Relaxed structures: LiMg2Sn

Shear strain was applied to LiMg2Sn between [100] and [010]. The strain is the decrease of the right angle between them, in hundredths of a radian. Indices refer to the conventional cell of the ordered crystal (Cm). Only the atoms relaxed in the strained cells.

LiMg2Sn (Cm), +1.5% shear strain between [100] and [010], relaxed in LDA (GPAW):
4
Lattice="-3.0474 1.6419 -4.554 -3.0724 -1.6878 -4.554 -2.3778 -0.0178 4.5546" pbc="T T T"
Sn -6.956 -0.052 -4.78
Mg -2.77 -0.013 -2.57
Mg -5.724 -0.051 -1.972
Li -1.546 -0.011 0.216

LiMg2Sn (Cm), +3% shear strain between [100] and [010], relaxed in LDA (GPAW):
4
Lattice="-3.0349 1.6189 -4.5541 -3.0849 -1.7107 -4.554 -2.3778 -0.0357 4.5546" pbc="T T T"
Sn -6.957 -0.105 -4.778
Mg -2.77 -0.026 -2.568
Mg -5.723 -0.102 -1.974
Li -1.545 -0.023 0.213

LiMg2Sn (Cm), +4.5% shear strain between [100] and [010], relaxed in LDA (GPAW):
4
Lattice="-3.0224 1.596 -4.5541 -3.0974 -1.7337 -4.554 -2.3778 -0.0535 4.5546" pbc="T T T"
Sn -6.959 -0.157 -4.775
Mg -2.771 -0.039 -2.565
Mg -5.723 -0.153 -1.977
Li -1.543 -0.034 0.21
